Relaxed structures: Hf3Pd4Bi2Sb2

One point defect at a time was put into Hf3Pd4Bi2Sb2: Pd vacancy; Sb vacancy; Hf interstitial. The perfect cell has 33 atoms. Its lattice was held, and the atoms relaxed.

A neutral Pd vacancy in Hf3Pd4Bi2Sb2 (Fmm2), 33-atom cell, relaxed in r2SCAN:
32
Lattice="3.1826 -3.1826 -6.3375 3.1826 -3.1826 6.3375 -12.7303 -6.3652 0" pbc="T T T"
Pd -4.736 -8.059 -4.642
Pd -1.682 -4.673 -4.638
Sb -6.392 -6.378 -3.305
Sb 0.013 -6.339 -3.305
Hf -6.44 -9.644 -3.233
Hf -3.212 -6.358 -3.172
Sb 3.264 -3.264 -3.188
Hf 0.002 -3.177 -3.147
Pd -7.889 -7.921 -1.699
Pd -1.522 -7.845 -1.692
Pd -4.885 -4.843 -1.692
Pd 1.556 -4.841 -1.699
Bi -6.359 -9.569 -0.004
Bi -0.035 -9.537 0.012
Hf -6.408 -6.375 -0.007
Bi 3.204 -6.372 -0.004
Bi -3.193 -6.331 0.012
Hf 0.01 -6.322 -0.007
Bi -9.617 -6.5 0.056
Bi 0.135 -3.114 0.056
Hf 0.061 -0.061 0.066
Pd -4.875 -7.866 1.699
Pd -1.488 -4.812 1.696
Pd 4.837 -4.837 1.706
Sb 3.145 -3.145 3.024
Hf 0.097 -3.108 3.105
Hf -6.371 -9.55 3.19
Hf -3.19 -6.336 3.165
Sb -6.39 -6.36 3.318
Sb -0.005 -6.341 3.318
Pd -8.037 -8.053 4.662
Pd 1.687 -4.693 4.662

A neutral Pd vacancy in Hf3Pd4Bi2Sb2 (Fmm2), 33-atom cell, relaxed in PBEsol:
32
Lattice="3.1613 -3.1613 -6.3008 3.1613 -3.1613 6.3008 -12.6454 -6.3228 0" pbc="T T T"
Pd -4.71 -8.008 -4.618
Pd -1.67 -4.645 -4.616
Sb -6.35 -6.337 -3.291
Sb 0.014 -6.296 -3.291
Hf -6.401 -9.583 -3.212
Hf -3.193 -6.316 -3.155
Sb 3.238 -3.238 -3.159
Hf 0.004 -3.155 -3.13
Pd -7.841 -7.871 -1.685
Pd -1.515 -7.794 -1.679
Pd -4.852 -4.807 -1.679
Pd 1.549 -4.805 -1.685
Bi -6.315 -9.505 -0.005
Bi -0.039 -9.474 0.012
Hf -6.366 -6.332 -0.007
Bi -3.171 -6.284 0.012
Hf 0.009 -6.28 -0.007
Bi 3.182 -6.331 -0.005
Bi -9.557 -6.471 0.058
Bi 0.148 -3.089 0.058
Hf 0.059 -0.059 0.069
Pd -4.839 -7.814 1.685
Pd -1.476 -4.774 1.683
Pd 4.805 -4.805 1.689
Sb 3.122 -3.122 2.988
Hf -3.168 -6.291 3.146
Hf 0.099 -3.083 3.088
Hf -6.329 -9.488 3.171
Sb -6.349 -6.319 3.306
Sb -0.004 -6.297 3.306
Pd -7.985 -8.004 4.639
Pd 1.681 -4.66 4.639

A neutral Sb vacancy in Hf3Pd4Bi2Sb2 (Fmm2), 33-atom cell, relaxed in r2SCAN:
{"group": "Fmm2", "cell": {"a": 9.002, "b": 27.005, "c": 12.675}, "sites": [["Bi", "8b", 0.25, 0.25, 0.0027], ["Bi", "16e", 0.2481, 0.0814, 0.4985], ["Hf", "4a", 0, 0, 0.9905], ["Hf", "8b", 0.25, 0.25, 0.253], ["Hf", "8c", 0, 0.1643, 0.5046], ["Hf", "16e", 0.2453, 0.0836, 0.2485], ["Pd", "8c", 0, 0.0797, 0.129], ["Pd", "8c", 0, 0.0855, 0.6355], ["Pd", "8c", 0, 0.2437, 0.6374], ["Pd", "8d", 0.2364, 0, 0.8586], ["Pd", "16e", 0.2353, 0.1664, 0.3691], ["Sb", "4a", 0, 0, 0.2533], ["Sb", "8c", 0, 0.1644, 0.7667], ["Sb", "8c", 0, 0.1672, 0.239]]}

A neutral Sb vacancy in Hf3Pd4Bi2Sb2 (Fmm2), 33-atom cell, relaxed in PBEsol:
{"group": "Fmm2", "cell": {"a": 8.942, "b": 26.825, "c": 12.602}, "sites": [["Bi", "8b", 0.25, 0.25, 0.4975], ["Bi", "16e", 0.248, 0.0814, 0.5016], ["Hf", "4a", 0, 0, 0.0089], ["Hf", "8b", 0.25, 0.25, 0.2471], ["Hf", "8c", 0, 0.1643, 0.4952], ["Hf", "16e", 0.2456, 0.0837, 0.7516], ["Pd", "8c", 0, 0.0797, 0.8714], ["Pd", "8c", 0, 0.0853, 0.3646], ["Pd", "8c", 0, 0.2439, 0.3631], ["Pd", "8d", 0.2366, 0, 0.1409], ["Pd", "16e", 0.2355, 0.1664, 0.6307], ["Sb", "4a", 0, 0, 0.746], ["Sb", "8c", 0, 0.1645, 0.233], ["Sb", "8c", 0, 0.1671, 0.7615]]}

A neutral Hf interstitial in Hf3Pd4Bi2Sb2 (Fmm2), 33-atom cell, relaxed in r2SCAN:
{"group": "Fmm2", "cell": {"a": 9.002, "b": 27.005, "c": 12.675}, "sites": [["Bi", "8b", 0.25, 0.25, 0.1644], ["Bi", "16e", 0.2383, 0.0879, 0.6682], ["Hf", "4a", 0, 0, 0.1692], ["Hf", "4a", 0, 0, 0.6678], ["Hf", "8b", 0.25, 0.25, 0.4136], ["Hf", "8c", 0, 0.1668, 0.1649], ["Hf", "16e", 0.2478, 0.0829, 0.4183], ["Pd", "8c", 0, 0.0796, 0.8044], ["Pd", "8c", 0, 0.0844, 0.2937], ["Pd", "8c", 0, 0.2456, 0.2974], ["Pd", "8d", 0.2489, 0, 0.544], ["Pd", "16e", 0.2375, 0.1675, 0.0302], ["Sb", "4a", 0, 0, 0.4161], ["Sb", "4a", 0, 0, 0.9243], ["Sb", "8c", 0, 0.1659, 0.4243], ["Sb", "8c", 0, 0.1671, 0.9045]]}

A neutral Hf interstitial in Hf3Pd4Bi2Sb2 (Fmm2), 33-atom cell, relaxed in PBEsol:
{"group": "Fmm2", "cell": {"a": 8.942, "b": 26.825, "c": 12.602}, "sites": [["Bi", "8b", 0.25, 0.25, 0.1691], ["Bi", "16e", 0.238, 0.0879, 0.6652], ["Hf", "4a", 0, 0, 0.164], ["Hf", "4a", 0, 0, 0.6651], ["Hf", "8b", 0.25, 0.25, 0.4199], ["Hf", "8c", 0, 0.1666, 0.1685], ["Hf", "16e", 0.2478, 0.0829, 0.915], ["Pd", "8c", 0, 0.0798, 0.5292], ["Pd", "8c", 0, 0.0842, 0.0395], ["Pd", "8c", 0, 0.2457, 0.0365], ["Pd", "8d", 0.2489, 0, 0.7892], ["Pd", "16e", 0.2379, 0.1675, 0.303], ["Sb", "4a", 0, 0, 0.4087], ["Sb", "4a", 0, 0, 0.9165], ["Sb", "8c", 0, 0.1659, 0.9088], ["Sb", "8c", 0, 0.1672, 0.4292]]}
